Relaxed structures: InSbSSe2

A uniaxial stress strained InSbSSe2 along [11-20]. Positive strain is tensile. Indices refer to the conventional cell of the ordered crystal (P3m1). The atoms and the rest of the lattice relaxed, so that the only stress is the imposed one.

InSbSSe2 (P3m1), relaxed in rev-vdW-DF2 (VASP):
{"group": "P3m1", "cell": {"a": 3.972, "c": 9.36}, "sites": [["In", "1c", "2/3", "1/3", 0.811], ["S", "1a", 0, 0, 0.9909], ["Sb", "1b", "1/3", "2/3", 0.1828], ["Se", "1b", "1/3", "2/3", 0.6636], ["Se", "1c", "2/3", "1/3", 0.3518]]}

InSbSSe2 (P3m1), relaxed in LDA (GPAW):
{"group": "P3m1", "cell": {"a": 3.898, "c": 9.069}, "sites": [["In", "1c", "2/3", "1/3", 0.1901], ["S", "1a", 0, 0, 0.0096], ["Sb", "1b", "1/3", "2/3", 0.816], ["Se", "1b", "1/3", "2/3", 0.34], ["Se", "1c", "2/3", "1/3", 0.6443]]}

InSbSSe2 (P3m1), -1% uniaxial strain along [11-20], relaxed in r2SCAN+D3(BJ) (VASP):
{"group": "Cm", "cell": {"a": 6.874, "b": 3.905, "c": 9.413, "beta": 90.5}, "sites": [["In", "2a", 0.1634, 0.5, 0.1877], ["S", "2a", 0.007, 0, 0.0094], ["Sb", "2a", 0.3306, 0, 0.8184], ["Se", "2a", 0.1648, 0.5, 0.6529], ["Se", "2a", 0.3342, 0, 0.3316]]}

InSbSSe2 (P3m1), -0.5% uniaxial strain along [11-20], relaxed in r2SCAN+D3(BJ) (VASP):
{"group": "Cm", "cell": {"a": 6.85, "b": 3.925, "c": 9.402, "beta": 90.22}, "sites": [["In", "2a", 0.1653, 0.5, 0.1876], ["S", "2a", 0.0031, 0, 0.0095], ["Sb", "2a", 0.3321, 0, 0.8185], ["Se", "2a", 0.1657, 0.5, 0.653], ["Se", "2a", 0.3338, 0, 0.3315]]}

InSbSSe2 (P3m1), -0.5% uniaxial strain along [11-20], relaxed in rev-vdW-DF2 (VASP):
{"group": "Cm", "cell": {"a": 6.896, "b": 3.953, "c": 9.371, "beta": 90.2}, "sites": [["In", "2a", 0.1658, 0.5, 0.189], ["S", "2a", 0.0022, 0, 0.0092], ["Sb", "2a", 0.3325, 0, 0.8172], ["Se", "2a", 0.1655, 0.5, 0.6481], ["Se", "2a", 0.3341, 0, 0.3365]]}

InSbSSe2 (P3m1), -0.5% uniaxial strain along [11-20], relaxed in LDA (GPAW):
{"group": "Cm", "cell": {"a": 6.764, "b": 3.879, "c": 9.081, "beta": 90.15}, "sites": [["In", "2a", 0.1663, 0.5, 0.1901], ["S", "2a", 0.0014, 0, 0.0097], ["Sb", "2a", 0.3326, 0, 0.816], ["Se", "2a", 0.1654, 0.5, 0.6441], ["Se", "2a", 0.3343, 0, 0.3402]]}

InSbSSe2 (P3m1), +0.5% uniaxial strain along [11-20], relaxed in r2SCAN+D3(BJ) (VASP):
{"group": "Cm", "cell": {"a": 6.816, "b": 3.964, "c": 9.384, "beta": 90.2}, "sites": [["In", "2a", 0.1678, 0.5, 0.8124], ["S", "2a", 0.4974, 0.5, 0.9906], ["Sb", "2a", 0.3343, 0, 0.1815], ["Se", "2a", 0.1676, 0.5, 0.3468], ["Se", "2a", 0.3328, 0, 0.6687]]}

InSbSSe2 (P3m1), +0.5% uniaxial strain along [11-20], relaxed in rev-vdW-DF2 (VASP):
{"group": "Cm", "cell": {"a": 6.867, "b": 3.992, "c": 9.348, "beta": 90.19}, "sites": [["In", "2a", 0.3326, 0, 0.189], ["S", "2a", 0.002, 0, 0.009], ["Sb", "2a", 0.1659, 0.5, 0.8173], ["Se", "2a", 0.1674, 0.5, 0.3363], ["Se", "2a", 0.3321, 0, 0.6484]]}

InSbSSe2 (P3m1), +0.5% uniaxial strain along [11-20], relaxed in LDA (GPAW):
{"group": "Cm", "cell": {"a": 6.74, "b": 3.918, "c": 9.054, "beta": 90.13}, "sites": [["In", "2a", 0.333, 0, 0.1901], ["S", "2a", 0.0013, 0, 0.0095], ["Sb", "2a", 0.166, 0.5, 0.8161], ["Se", "2a", 0.1676, 0.5, 0.3399], ["Se", "2a", 0.3321, 0, 0.6444]]}

InSbSSe2 (P3m1), +1% uniaxial strain along [11-20], relaxed in r2SCAN+D3(BJ) (VASP):
{"group": "Cm", "cell": {"a": 6.802, "b": 3.984, "c": 9.374, "beta": 90.39}, "sites": [["In", "2a", 0.3313, 0, 0.1877], ["S", "2a", 0.0049, 0, 0.0092], ["Sb", "2a", 0.1648, 0.5, 0.8186], ["Se", "2a", 0.1677, 0.5, 0.3312], ["Se", "2a", 0.3313, 0, 0.6533]]}

InSbSSe2 (P3m1), +1% uniaxial strain along [11-20], relaxed in rev-vdW-DF2 (VASP):
{"group": "Cm", "cell": {"a": 6.854, "b": 4.012, "c": 9.336, "beta": 90.37}, "sites": [["In", "2a", 0.1681, 0.5, 0.8108], ["S", "2a", 0.4961, 0.5, 0.9911], ["Sb", "2a", 0.3349, 0, 0.1827], ["Se", "2a", 0.1691, 0.5, 0.3515], ["Se", "2a", 0.3318, 0, 0.6638]]}

InSbSSe2 (P3m1), +1% uniaxial strain along [11-20], relaxed in LDA (GPAW):
{"group": "Cm", "cell": {"a": 6.729, "b": 3.937, "c": 9.043, "beta": 90.27}, "sites": [["In", "2a", 0.1674, 0.5, 0.8098], ["S", "2a", 0.4974, 0.5, 0.9906], ["Sb", "2a", 0.3346, 0, 0.1839], ["Se", "2a", 0.1692, 0.5, 0.3554], ["Se", "2a", 0.3315, 0, 0.6603]]}

InSbSSe2 (P3m1), +1% uniaxial strain along [11-20], other dimensions held, relaxed in r2SCAN+D3(BJ) (VASP):
{"group": "Cm", "cell": {"a": 6.832, "b": 3.984, "c": 9.389, "beta": 90.0}, "sites": [["In", "2a", 0.3311, 0, 0.8127], ["S", "2a", 0.0034, 0, 0.9909], ["Sb", "2a", 0.166, 0.5, 0.181], ["Se", "2a", 0.1658, 0.5, 0.6699], ["Se", "2a", 0.3337, 0, 0.3456]]}

InSbSSe2 (P3m1), +1% uniaxial strain along [11-20], other dimensions held, relaxed in rev-vdW-DF2 (VASP):
{"group": "Cm", "cell": {"a": 6.881, "b": 4.012, "c": 9.36, "beta": 90.0}, "sites": [["In", "2a", 0.3314, 0, 0.8113], ["S", "2a", 0.0027, 0, 0.9912], ["Sb", "2a", 0.1663, 0.5, 0.1822], ["Se", "2a", 0.1661, 0.5, 0.665], ["Se", "2a", 0.3334, 0, 0.3503]]}

InSbSSe2 (P3m1), +1% uniaxial strain along [11-20], other dimensions held, relaxed in LDA (GPAW):
{"group": "Cm", "cell": {"a": 6.752, "b": 3.937, "c": 9.068, "beta": 90.0}, "sites": [["In", "2a", 0.3322, 0, 0.1898], ["S", "2a", 0.0019, 0, 0.0093], ["Sb", "2a", 0.1663, 0.5, 0.8166], ["Se", "2a", 0.1667, 0.5, 0.3385], ["Se", "2a", 0.3329, 0, 0.6458]]}
